Relaxed structures: HfZr3NbS10

In HfZr3NbS10, one S atom in 30 (site 7 of 10) was replaced by Se or Sb. All runs used one cell of 45 atoms, in which the atoms and the lattice relaxed.

HfZr3NbS10 (P3m1), relaxed in r2SCAN+D3(BJ) (VASP):
{"group": "P3m1", "cell": {"a": 3.603, "c": 29.207}, "sites": [["Hf", "1a", 0, 0, 0.2019], ["Nb", "1a", 0, 0, 0.4], ["S", "1b", "1/3", "2/3", 0.1526], ["S", "1b", "1/3", "2/3", 0.3513], ["S", "1b", "1/3", "2/3", 0.5477], ["S", "1b", "1/3", "2/3", 0.749], ["S", "1b", "1/3", "2/3", 0.9503], ["S", "1c", "2/3", "1/3", 0.051], ["S", "1c", "2/3", "1/3", 0.2512], ["S", "1c", "2/3", "1/3", 0.4487], ["S", "1c", "2/3", "1/3", 0.6485], ["S", "1c", "2/3", "1/3", 0.8498], ["Zr", "1a", 0, 0, 0.0006], ["Zr", "1a", 0, 0, 0.5981], ["Zr", "1a", 0, 0, 0.7994]]}

HfZr3NbS10 (P3m1), relaxed in rev-vdW-DF2 (Quantum ESPRESSO):
{"group": "P3m1", "cell": {"a": 3.59, "c": 29.148}, "sites": [["Hf", "1a", 0, 0, 0.7983], ["Nb", "1a", 0, 0, 0.6], ["S", "1b", "1/3", "2/3", 0.0505], ["S", "1b", "1/3", "2/3", 0.2517], ["S", "1b", "1/3", "2/3", 0.453], ["S", "1b", "1/3", "2/3", 0.6496], ["S", "1b", "1/3", "2/3", 0.8485], ["S", "1c", "2/3", "1/3", 0.1495], ["S", "1c", "2/3", "1/3", 0.3507], ["S", "1c", "2/3", "1/3", 0.5504], ["S", "1c", "2/3", "1/3", 0.748], ["S", "1c", "2/3", "1/3", 0.9482], ["Zr", "1a", 0, 0, 0.2006], ["Zr", "1a", 0, 0, 0.4018], ["Zr", "1a", 0, 0, 0.9994]]}

Se substituting for S (site 7 of 10) in HfZr3NbS10 (P3m1), 1 in 30, relaxed in r2SCAN+D3(BJ) (VASP):
{"group": "P31m", "cell": {"a": 6.253, "c": 29.261}, "sites": [["Hf", "3c", 0, 0.3365, 0.7996], ["Nb", "3c", 0, 0.3492, 0.599], ["S", "1a", 0, 0, 0.1505], ["S", "1a", 0, 0, 0.3514], ["S", "1a", 0, 0, 0.553], ["S", "1a", 0, 0, 0.9498], ["S", "2b", "1/3", "2/3", 0.1505], ["S", "2b", "1/3", "2/3", 0.3514], ["S", "2b", "1/3", "2/3", 0.5496], ["S", "2b", "1/3", "2/3", 0.7502], ["S", "2b", "1/3", "2/3", 0.9497], ["S", "3c", 0, 0.6667, 0.0501], ["S", "3c", 0, "2/3", 0.2509], ["S", "3c", 0, 0.6668, 0.4518], ["S", "3c", 0, 0.669, 0.8484], ["S", "3c", 0, 0.6691, 0.6473], ["Se", "1a", 0, 0, 0.7442], ["Zr", "3c", 0, "1/3", 0.2008], ["Zr", "3c", 0, 0.3333, 0.9999], ["Zr", "3c", 0, 0.3333, 0.4016]]}

Se substituting for S (site 7 of 10) in HfZr3NbS10 (P3m1), 1 in 30, relaxed in rev-vdW-DF2 (Quantum ESPRESSO):
{"group": "P31m", "cell": {"a": 6.224, "c": 29.219}, "sites": [["Hf", "3c", 0, 0.3364, 0.7996], ["Nb", "3c", 0, 0.3344, 0.5989], ["S", "1a", 0, 0, 0.1499], ["S", "1a", 0, 0, 0.3506], ["S", "1a", 0, 0, 0.5497], ["S", "1a", 0, 0, 0.9491], ["S", "2b", "1/3", "2/3", 0.1499], ["S", "2b", "1/3", "2/3", 0.3506], ["S", "2b", "1/3", "2/3", 0.5494], ["S", "2b", "1/3", "2/3", 0.7493], ["S", "2b", "1/3", "2/3", 0.9491], ["S", "3c", 0, 0.6664, 0.6484], ["S", "3c", 0, 0.6667, 0.051], ["S", "3c", 0, 0.6667, 0.2518], ["S", "3c", 0, 0.6667, 0.4525], ["S", "3c", 0, 0.6689, 0.8493], ["Se", "1a", 0, 0, 0.7432], ["Zr", "3c", 0, "1/3", 0.2008], ["Zr", "3c", 0, 0.3333, 0.4015], ["Zr", "3c", 0, 0.3333, 0]]}

Sb substituting for S (site 7 of 10) in HfZr3NbS10 (P3m1), 1 in 30, relaxed in r2SCAN+D3(BJ) (VASP):
{"group": "P31m", "cell": {"a": 6.257, "c": 29.165}, "sites": [["Hf", "3c", 0, 0.3418, 0.7996], ["Nb", "3c", 0, 0.3586, 0.6002], ["S", "1a", 0, 0, 0.1507], ["S", "1a", 0, 0, 0.3519], ["S", "1a", 0, 0, 0.5556], ["S", "1a", 0, 0, 0.9493], ["S", "2b", "1/3", "2/3", 0.1507], ["S", "2b", "1/3", "2/3", 0.3519], ["S", "2b", "1/3", "2/3", 0.5501], ["S", "2b", "1/3", "2/3", 0.7491], ["S", "2b", "1/3", "2/3", 0.9493], ["S", "3c", 0, 0.6667, 0.2513], ["S", "3c", 0, 0.6667, 0.0499], ["S", "3c", 0, 0.6669, 0.4526], ["S", "3c", 0, 0.6729, 0.8479], ["S", "3c", 0, 0.6804, 0.6484], ["Sb", "1a", 0, 0, 0.7323], ["Zr", "3c", 0, "1/3", 0.201], ["Zr", "3c", 0, 0.3334, 0.4022], ["Zr", "3c", 0, 0.3334, 0.9996]]}

Sb substituting for S (site 7 of 10) in HfZr3NbS10 (P3m1), 1 in 30, relaxed in rev-vdW-DF2 (Quantum ESPRESSO):
{"group": "P31m", "cell": {"a": 6.229, "c": 29.164}, "sites": [["Hf", "3c", 0, 0.3421, 0.8004], ["Nb", "3c", 0, 0.3579, 0.5995], ["S", "1a", 0, 0, 0.15], ["S", "1a", 0, 0, 0.3509], ["S", "1a", 0, 0, 0.5543], ["S", "1a", 0, 0, 0.949], ["S", "2b", "1/3", "2/3", 0.15], ["S", "2b", "1/3", "2/3", 0.3509], ["S", "2b", "1/3", "2/3", 0.5484], ["S", "2b", "1/3", "2/3", 0.7487], ["S", "2b", "1/3", "2/3", 0.949], ["S", "3c", 0, 0.6667, 0.2519], ["S", "3c", 0, 0.6667, 0.051], ["S", "3c", 0, 0.6669, 0.4529], ["S", "3c", 0, 0.6721, 0.8495], ["S", "3c", 0, 0.68, 0.6485], ["Sb", "1a", 0, 0, 0.7321], ["Zr", "3c", 0, 0.3333, 0.201], ["Zr", "3c", 0, 0.3334, 0.4019], ["Zr", "3c", 0, 0.3334, 0]]}
